Relaxed structures: TaNO

Films of TaNO with (100) faces were cut to different thicknesses. Each has the bulk's composition, and bare surfaces. The in-plane lattice was held at the bulk's, and all atoms relaxed.

The (100) surface of TaNO (C2/m), 6.2 Å film, relaxed in PBEsol (Quantum ESPRESSO):
12
Lattice="3.8647 0 0 0 6.6938 0 0 0 17.8704" pbc="T T F"
N 1.932 0.14 6.698
O 1.932 3.475 6.971
Ta 1.932 1.692 7.801
Ta 1.932 5.281 7.778
O 0 5.101 8.251
N 0 1.885 8.517
N 1.932 0.091 9.354
O 1.932 3.569 9.619
Ta 0 0.284 10.07
Ta 0 3.389 10.092
O 0 5.195 10.9
N 0 1.836 11.173

The (100) surface of TaNO (C2/m), 12.4 Å film, relaxed in PBEsol (Quantum ESPRESSO):
24
Lattice="3.8647 0 0 0 6.6938 0 0 0 24.0915" pbc="T T F"
N 1.932 0.622 6.609
O 1.932 3.615 7.181
Ta 1.932 5.626 7.468
O 0 5.487 7.74
Ta 1.932 1.916 7.999
N 0 1.789 8.778
N 1.932 6.553 9.212
Ta 0 6.585 9.826
O 1.932 2.817 10.202
O 0 4.776 10.459
Ta 0 2.885 10.663
N 0 0.87 11.437
N 0 3.082 12.654
Ta 0 1.067 13.429
O 0 5.87 13.633
O 1.932 1.135 13.889
Ta 0 4.06 14.265
N 1.932 4.092 14.879
N 0 2.163 15.314
Ta 1.932 2.036 16.093
O 0 5.159 16.351
Ta 1.932 5.02 16.623
O 1.932 0.337 16.91
N 1.932 3.33 17.483

The (100) surface of TaNO (C2/m), 18.7 Å film, relaxed in PBEsol (Quantum ESPRESSO):
36
Lattice="3.8647 0 0 0 6.6938 0 0 0 30.3127" pbc="T T F"
N 1.932 0.657 6.601
O 1.932 3.63 7.191
Ta 1.932 5.647 7.436
O 0 5.512 7.699
Ta 1.932 1.932 8.007
N 0 1.792 8.784
N 1.932 6.541 9.189
Ta 0 6.576 9.787
O 1.932 2.784 10.249
O 0 4.754 10.41
Ta 0 2.88 10.714
N 0 0.822 11.42
N 0 3.077 12.696
Ta 0 1.003 13.377
O 1.932 1.092 13.755
O 0 5.825 13.8
Ta 0 4.002 14.366
N 1.932 3.905 15.026
N 0 2.023 15.287
Ta 1.932 1.926 15.946
O 1.932 0.103 16.513
O 0 4.836 16.558
Ta 1.932 4.925 16.935
N 1.932 2.851 17.616
N 1.932 5.105 18.893
Ta 1.932 3.048 19.599
O 1.932 1.174 19.903
O 0 3.144 20.064
Ta 1.932 6.045 20.525
N 0 6.08 21.124
N 1.932 4.136 21.528
Ta 0 3.996 22.306
O 1.932 0.416 22.614
Ta 0 0.281 22.876
O 0 2.298 23.122
N 0 5.271 23.712
